Relaxed structures: FePt

Biaxial strain was applied to FePt in the (001) plane. Positive strain is tensile. The atoms and the rest of the lattice relaxed, so that the only stress is the imposed one.

FePt (P4/mmm), +0.5% biaxial strain in the (001) plane, spin-polarized, relaxed in PBEsol (VASP):
{"group": "P4/mmm", "cell": {"a": 2.699, "c": 3.698}, "sites": [["Fe", "1a", 0, 0, 0], ["Pt", "1d", 0.5, 0.5, 0.5]]}

FePt (P4/mmm), +1% biaxial strain in the (001) plane, spin-polarized, relaxed in PBEsol (VASP):
{"group": "P4/mmm", "cell": {"a": 2.713, "c": 3.678}, "sites": [["Fe", "1a", 0, 0, 0], ["Pt", "1d", 0.5, 0.5, 0.5]]}

FePt (P4/mmm), +1.5% biaxial strain in the (001) plane, spin-polarized, relaxed in PBEsol (VASP):
{"group": "P4/mmm", "cell": {"a": 2.726, "c": 3.657}, "sites": [["Fe", "1a", 0, 0, 0], ["Pt", "1d", 0.5, 0.5, 0.5]]}

FePt (P4/mmm), +1.5% biaxial strain in the (001) plane, other dimensions held, spin-polarized, relaxed in PBEsol (VASP):
{"group": "P4/mmm", "cell": {"a": 2.726, "c": 3.717}, "sites": [["Fe", "1a", 0, 0, 0], ["Pt", "1d", 0.5, 0.5, 0.5]]}
